Crystal record: Au3Cu2 (Immm)

The starting structure is a calculated one from the Alexandria database (agm003194948).

Structure relaxed by PBEsol in our DFT code. Relaxed separately: the hybrid HSE06 (our DFT code), the machine-learned potential SevenNet-0 and r2SCAN (our DFT code).

Computing times, on virtual CPUs of a shared AMD EPYC server
Method | k-points | One run
PBEsol (our DFT code) | 12×12×12 | 65 s on 1 CPU
MVS (VASP) | 12×12×12 | not given
r2SCAN (our DFT code) | 12×12×12 | 61 s on 1 CPU
HSE06 (our DFT code) | 10×10×10 | 53 s on 12 CPUs
HSE12 (our DFT code) | 10×10×10 | 47 s on 12 CPUs
SevenNet-0 | n/a | under 1 s on 1 CPU
One run is the wall time to compute the 5-atom cell from scratch, at fixed geometry with those k-points, plus any analysis of its bands, orbitals and charges, which differs between methods.

PBEsol: This metal's shear constants change too much with the k-mesh or smearing to give. HSE06 tends to make a metal's bands too wide and its moments too large, so a GGA is often nearer to measurement. The density of states is a broadened average over interpolated bands, and can be 20% or more from the value at the Fermi level itself.

The crystal is orthorhombic, Immm (No. 71), with a = 2.878 Å, b = 3.403 Å, c = 15.110 Å. Its sites are Cu 4i (0, 0, 0.4037); Au 2a (0, 0, 0), 4i (0, 0, 0.1910).

Property | PBEsol | HSE06 | SevenNet-0 | r2SCAN
Formation energy (eV/atom) | −0.042 | −0.067 | −0.031 | −0.045
Volume per atom (Å³) | 14.80 | 15.40 | 15.72 | 15.17
Bulk modulus (GPa) | 169 | n/a | 133 | 153
Density of states at E_F (states/eV per atom) | 0.28 | 0.22 | n/a | 0.26
Highest phonon at Γ (cm⁻¹) | 198 | 182 | 162 | 186

It has no band gap in PBEsol. It has none in HSE06 or HSE12 either. The force field EAM has no result, as it relaxes the crystal to another structure.

At 0 K, SevenNet-0 finds it unstable, with imaginary vibration in a supercell of 40 atoms (down to 30i cm⁻¹).